Orthorhombic TiNbCoAl3 from first principles

This crystal was derived from TiTaCoAl3 (Amm2; itself made from TiAl2 by substitution) by replacing Ta by Nb.

How was it computed?
Structure relaxed by PBEsol in the program VASP. Also run on that structure: r2SCAN (VASP). Relaxed separately: the machine-learned potential SevenNet-0.

Computing times, on virtual CPUs of a shared server
Method | k-points | One run
PBEsol (VASP) | 9×10×10 | 3.9 min on 6 CPUs
r2SCAN (VASP) | 9×10×10 | 12 min on 16 CPUs
SevenNet-0 | n/a | under 1 s on 1 CPU
One run is the wall time to compute the 6-atom cell from scratch, at fixed geometry with those k-points, plus any analysis of its bands, orbitals and charges, which differs between methods.

The density of states is a broadened average over interpolated bands, and can be 20% or more from the value at the Fermi level itself. Bulk TiNbCoAl3 was computed with parallel spins. At its relaxed geometry under PBEsol, one antiparallel start ends within 15 meV per magnetic atom, so the true order is left open.

Where are the atoms?
The crystal is orthorhombic (Amm2). Its primitive cell in POSCAR format:
TiNbCoAl3
1.0
3.9325 0 0
0 1.9 5.8679
0 -1.9 5.8679
Al Ti Co Nb
3 1 1 1
Direct
0.5 0.9997 0.9997
0.5 0.3404 0.3404
0.5 0.6628 0.6628
0 0.8433 0.8433
0 0.4922 0.4922
0 0.1615 0.1615

What is known of its stability?
At 0 K, SevenNet-0 finds no imaginary vibration in a supercell of 48 atoms.

What does the calculation predict?
Property | Method and value
Formation energy (eV/atom) | PBEsol gives −0.345, SevenNet-0 gives −0.446
Spin moment per atom (μB) | PBEsol gives 0.12, r2SCAN gives 0.27
Volume per atom (Å³) | PBEsol gives 14.61, SevenNet-0 gives 14.97
Bulk modulus (GPa) | SevenNet-0 gives 150
Density of states at E_F (states/eV per atom) | PBEsol gives 0.76, r2SCAN gives 0.55

It has no band gap in PBEsol, and the states at the Fermi level are mainly Co d and Ti d.